Relaxed structures: Hf2ZnGa5

In Hf2ZnGa5, every Hf atom was replaced by Mg, Ti, Zr or Nb. Each began in the structure of Hf2ZnGa5, and the atoms and the lattice relaxed within its symmetry.

Hf2ZnGa5 (Cmmm), relaxed in PBEsol (our DFT code):
{"group": "Cmmm", "cell": {"a": 5.462, "b": 8.866, "c": 5.455}, "sites": [["Ga", "2d", 0, 0, 0.5], ["Ga", "8m", 0.25, 0.25, 0.2471], ["Hf", "2a", 0, 0, 0], ["Hf", "2c", 0, 0.5, 0.5], ["Zn", "2b", 0, 0.5, 0]]}

Hf2ZnGa5 (Cmmm), relaxed in LDA (GPAW):
{"group": "Cmmm", "cell": {"a": 5.413, "b": 8.805, "c": 5.408}, "sites": [["Ga", "2d", 0, 0, 0.5], ["Ga", "8m", 0.25, 0.25, 0.2471], ["Hf", "2a", 0, 0, 0], ["Hf", "2c", 0, 0.5, 0.5], ["Zn", "2b", 0, 0.5, 0]]}

Hf2ZnGa5 (Cmmm), relaxed in MS1 (VASP):
{"group": "Cmmm", "cell": {"a": 5.468, "b": 8.865, "c": 5.465}, "sites": [["Ga", "2d", 0, 0, 0.5], ["Ga", "8m", 0.25, 0.25, 0.2472], ["Hf", "2a", 0, 0, 0], ["Hf", "2c", 0, 0.5, 0.5], ["Zn", "2b", 0, 0.5, 0]]}

Hf2ZnGa5 (Cmmm), relaxed in HISS+SOC (our DFT code):
{"group": "Cmmm", "cell": {"a": 5.487, "b": 8.907, "c": 5.496}, "sites": [["Ga", "2d", 0, 0, 0.5], ["Ga", "8m", 0.25, 0.25, 0.2473], ["Hf", "2a", 0, 0, 0], ["Hf", "2c", 0, 0.5, 0.5], ["Zn", "2b", 0, 0.5, 0]]}

Mg2ZnGa5 (Cmmm), relaxed in r2SCAN (our DFT code):
{"group": "Cmmm", "cell": {"a": 5.731, "b": 8.397, "c": 5.803}, "sites": [["Ga", "2d", 0, 0, 0.5], ["Ga", "8m", 0.25, 0.25, 0.2464], ["Mg", "2a", 0, 0, 0], ["Mg", "2c", 0, 0.5, 0.5], ["Zn", "2b", 0, 0.5, 0]]}

Mg2ZnGa5 (Cmmm), relaxed in HSE06 (our DFT code):
{"group": "Cmmm", "cell": {"a": 5.847, "b": 8.492, "c": 5.804}, "sites": [["Ga", "2d", 0, 0, 0.5], ["Ga", "8m", 0.25, 0.25, 0.2479], ["Mg", "2a", 0, 0, 0], ["Mg", "2c", 0, 0.5, 0.5], ["Zn", "2b", 0, 0.5, 0]]}

Mg2ZnGa5 (Cmmm), relaxed in HISS+SOC (our DFT code):
{"group": "Cmmm", "cell": {"a": 5.809, "b": 8.462, "c": 5.768}, "sites": [["Ga", "2d", 0, 0, 0.5], ["Ga", "8m", 0.25, 0.25, 0.248], ["Mg", "2a", 0, 0, 0], ["Mg", "2c", 0, 0.5, 0.5], ["Zn", "2b", 0, 0.5, 0]]}

Ti2ZnGa5 (Cmmm), relaxed in r2SCAN (our DFT code):
{"group": "Cmmm", "cell": {"a": 5.351, "b": 8.615, "c": 5.343}, "sites": [["Ga", "2d", 0, 0, 0.5], ["Ga", "8m", 0.25, 0.25, 0.2473], ["Ti", "2a", 0, 0, 0], ["Ti", "2c", 0, 0.5, 0.5], ["Zn", "2b", 0, 0.5, 0]]}

Ti2ZnGa5 (Cmmm), relaxed in HSE06 (our DFT code):
{"group": "Cmmm", "cell": {"a": 5.358, "b": 8.634, "c": 5.37}, "sites": [["Ga", "2d", 0, 0, 0.5], ["Ga", "8m", 0.25, 0.25, 0.2479], ["Ti", "2a", 0, 0, 0], ["Ti", "2c", 0, 0.5, 0.5], ["Zn", "2b", 0, 0.5, 0]]}

Ti2ZnGa5 (Cmmm), relaxed in HISS+SOC (our DFT code):
{"group": "Cmmm", "cell": {"a": 5.324, "b": 8.595, "c": 5.336}, "sites": [["Ga", "2d", 0, 0, 0.5], ["Ga", "8m", 0.25, 0.25, 0.2481], ["Ti", "2a", 0, 0, 0], ["Ti", "2c", 0, 0.5, 0.5], ["Zn", "2b", 0, 0.5, 0]]}

Zr2ZnGa5 (Cmmm), relaxed in r2SCAN (our DFT code):
{"group": "Cmmm", "cell": {"a": 5.519, "b": 9.027, "c": 5.519}, "sites": [["Ga", "2d", 0, 0, 0.5], ["Ga", "8m", 0.25, 0.25, 0.2469], ["Zn", "2b", 0, 0.5, 0], ["Zr", "2a", 0, 0, 0], ["Zr", "2c", 0, 0.5, 0.5]]}

Zr2ZnGa5 (Cmmm), relaxed in HSE06 (our DFT code):
{"group": "Cmmm", "cell": {"a": 5.531, "b": 9.037, "c": 5.54}, "sites": [["Ga", "2d", 0, 0, 0.5], ["Ga", "8m", 0.25, 0.25, 0.2478], ["Zn", "2b", 0, 0.5, 0], ["Zr", "2a", 0, 0, 0], ["Zr", "2c", 0, 0.5, 0.5]]}

Zr2ZnGa5 (Cmmm), relaxed in HISS+SOC (our DFT code):
{"group": "Cmmm", "cell": {"a": 5.511, "b": 8.999, "c": 5.52}, "sites": [["Ga", "2d", 0, 0, 0.5], ["Ga", "8m", 0.25, 0.25, 0.2477], ["Zn", "2b", 0, 0.5, 0], ["Zr", "2a", 0, 0, 0], ["Zr", "2c", 0, 0.5, 0.5]]}

Nb2ZnGa5 (Cmmm), relaxed in LDA (GPAW):
{"group": "Cmmm", "cell": {"a": 5.28, "b": 8.592, "c": 5.283}, "sites": [["Ga", "2d", 0, 0, 0.5], ["Ga", "8m", 0.25, 0.25, 0.2479], ["Nb", "2a", 0, 0, 0], ["Nb", "2c", 0, 0.5, 0.5], ["Zn", "2b", 0, 0.5, 0]]}

Nb2ZnGa5 (Cmmm), relaxed in MS1 (VASP):
{"group": "Cmmm", "cell": {"a": 5.342, "b": 8.684, "c": 5.339}, "sites": [["Ga", "2d", 0, 0, 0.5], ["Ga", "8m", 0.25, 0.25, 0.2471], ["Nb", "2a", 0, 0, 0], ["Nb", "2c", 0, 0.5, 0.5], ["Zn", "2b", 0, 0.5, 0]]}

Nb2ZnGa5 (Cmmm), relaxed in r2SCAN (our DFT code):
{"group": "Cmmm", "cell": {"a": 5.35, "b": 8.708, "c": 5.354}, "sites": [["Ga", "2d", 0, 0, 0.5], ["Ga", "8m", 0.25, 0.25, 0.248], ["Nb", "2a", 0, 0, 0], ["Nb", "2c", 0, 0.5, 0.5], ["Zn", "2b", 0, 0.5, 0]]}

Nb2ZnGa5 (Cmmm), relaxed in HSE06 (our DFT code):
{"group": "Cmmm", "cell": {"a": 5.365, "b": 8.704, "c": 5.362}, "sites": [["Ga", "2d", 0, 0, 0.5], ["Ga", "8m", 0.25, 0.25, 0.2483], ["Nb", "2a", 0, 0, 0], ["Nb", "2c", 0, 0.5, 0.5], ["Zn", "2b", 0, 0.5, 0]]}

Nb2ZnGa5 (Cmmm), relaxed in HISS+SOC (our DFT code):
{"group": "Cmmm", "cell": {"a": 5.339, "b": 8.663, "c": 5.336}, "sites": [["Ga", "2d", 0, 0, 0.5], ["Ga", "8m", 0.25, 0.25, 0.2483], ["Nb", "2a", 0, 0, 0], ["Nb", "2c", 0, 0.5, 0.5], ["Zn", "2b", 0, 0.5, 0]]}

Nb2ZnGa5 (Cmmm), held on the lattice of Hf2ZnGa5, relaxed in PBEsol (our DFT code):
{"group": "Cmmm", "cell": {"a": 5.462, "b": 8.866, "c": 5.455}, "sites": [["Ga", "2d", 0, 0, 0.5], ["Ga", "8m", 0.25, 0.25, 0.2478], ["Nb", "2a", 0, 0, 0], ["Nb", "2c", 0, 0.5, 0.5], ["Zn", "2b", 0, 0.5, 0]]}

Nb2ZnGa5 (Cmmm), held on the lattice of Hf2ZnGa5, relaxed in r2SCAN (our DFT code):
{"group": "Cmmm", "cell": {"a": 5.485, "b": 8.93, "c": 5.478}, "sites": [["Ga", "2d", 0, 0, 0.5], ["Ga", "8m", 0.25, 0.25, 0.2477], ["Nb", "2a", 0, 0, 0], ["Nb", "2c", 0, 0.5, 0.5], ["Zn", "2b", 0, 0.5, 0]]}

Nb2ZnGa5 (Cmmm), held on the lattice of Hf2ZnGa5, relaxed in HSE06 (our DFT code):
{"group": "Cmmm", "cell": {"a": 5.513, "b": 8.953, "c": 5.523}, "sites": [["Ga", "2d", 0, 0, 0.5], ["Ga", "8m", 0.25, 0.25, 0.248], ["Nb", "2a", 0, 0, 0], ["Nb", "2c", 0, 0.5, 0.5], ["Zn", "2b", 0, 0.5, 0]]}

Nb2ZnGa5 (Cmmm), held on the lattice of Hf2ZnGa5, relaxed in HISS+SOC (our DFT code):
{"group": "Cmmm", "cell": {"a": 5.488, "b": 8.907, "c": 5.496}, "sites": [["Ga", "2d", 0, 0, 0.5], ["Ga", "8m", 0.25, 0.25, 0.2479], ["Nb", "2a", 0, 0, 0], ["Nb", "2c", 0, 0.5, 0.5], ["Zn", "2b", 0, 0.5, 0]]}
